Na2Mn3NbO8 (R-3m)

Na2Mn3NbO8 was modelled from Li2Mn3VO8 (R-3m) by replacing Li by Na, then replacing V by Nb.

Method
Quantum ESPRESSO relaxed the cell in PBEsol, with GBRV 1.5 ultrasoft PBEsol pseudopotentials, cutoffs of 50 Ry for the orbitals and 400 Ry for the density, and Gaussian smearing of 0.1 eV. That geometry also served for RPBE+U (VASP; U = 3.1 eV on V d, U = 3.9 eV on Mn d).

Computing times, on virtual CPUs of a shared server
Method | k-points | One run
PBEsol (Quantum ESPRESSO) | 6×6×6 | 2.2 min on 16 CPUs
RPBE+U (VASP) | 6×6×6 | not given
One run is the wall time to compute the 14-atom cell from scratch, at fixed geometry with those k-points, plus any analysis of its bands, orbitals and charges, which differs between methods.

A machine-learned potential finds that this structure, once disturbed, distorts and gains at least 47 meV per atom. The density of states is a broadened average over interpolated bands, and can be 20% or more from the value at the Fermi level itself. PBEsol often misses the gap of magnetic compounds like this one. The formation energy's elemental references include antiferromagnetic fcc Mn. Bulk Na2Mn3NbO8 was computed with parallel spins. At its relaxed geometry under PBEsol, one antiparallel start ends about 70 meV per magnetic atom lower, so the moment, gap and stability given are not the ground state's.

Properties
Property | Method and value
Formation energy (eV/atom) | PBEsol gives −1.895
Spin moment per atom (μB) | PBEsol gives 0.84, RPBE+U gives 0.86
Volume per atom (Å³) | PBEsol gives 11.73
Density of states within 0.4 eV of E_F (states/eV per atom) | PBEsol gives 0.50, RPBE+U gives 0.30

It has no band gap in PBEsol, and the states at the Fermi level are mainly Mn d and O p. The machine-learned potential MACE-MPA-0 disagrees on the volume per atom, giving 12.73 Å³.

Stability
At 0 K, the machine-learned potential MACE-MPA-0 finds it unstable, with imaginary vibration at the zone centre (down to 324i cm⁻¹).

Structure
The crystal is trigonal (R-3m). Its primitive cell in POSCAR format:
Na2Mn3NbO8
1.0
3.0711 1.7731 5.0274
-3.0711 1.7731 5.0274
0 -3.5462 5.0274
Na O Nb Mn
2 8 1 3
Direct
0.8704 0.8704 0.8704
0.1296 0.1296 0.1296
0.7249 0.7249 0.7249
0.7293 0.7293 0.3015
0.7293 0.3015 0.7293
0.3015 0.7293 0.7293
0.6985 0.2707 0.2707
0.2707 0.6985 0.2707
0.2707 0.2707 0.6985
0.2751 0.2751 0.2751
0.5 0.5 0.5
0 0.5 0.5
0.5 0 0.5
0.5 0.5 0